Relaxed structures: HfZr3O8

One point defect at a time was put into HfZr3O8: Hf-on-Zr antisite (site 2 of 2); Zr interstitial. The perfect cell has 24 atoms. Its lattice was held, and the atoms relaxed.

A neutral Hf-on-Zr antisite (site 2 of 2) in HfZr3O8 (I-42m), 24-atom cell, relaxed in PBEsol (GPAW):
24
Lattice="-2.5278 2.5278 5.1588 2.5278 -2.5278 5.1588 5.0556 5.0556 0" pbc="T T T"
Zr 0.001 0.002 0
O 1.282 1.292 1.531
O 3.773 3.763 1.536
Zr 5.056 2.528 2.584
Zr 2.528 5.056 2.581
O -1.235 1.246 3.626
O 3.82 1.245 3.625
O 1.235 3.81 3.626
O 6.291 3.81 3.625
O 1.289 1.258 4.109
O 3.773 3.79 4.118
Hf 0.002 0.001 5.159
Hf 5.054 -0.001 5.159
Zr 2.527 2.526 5.159
O -1.258 1.289 6.206
O 3.79 1.282 6.203
O 1.258 3.766 6.206
O 6.321 3.774 6.203
O 1.246 1.235 6.689
O 3.81 3.82 6.695
Zr 2.528 0 7.734
Hf 0 2.528 7.737
O 1.239 1.27 9.267
O 3.81 3.793 9.277
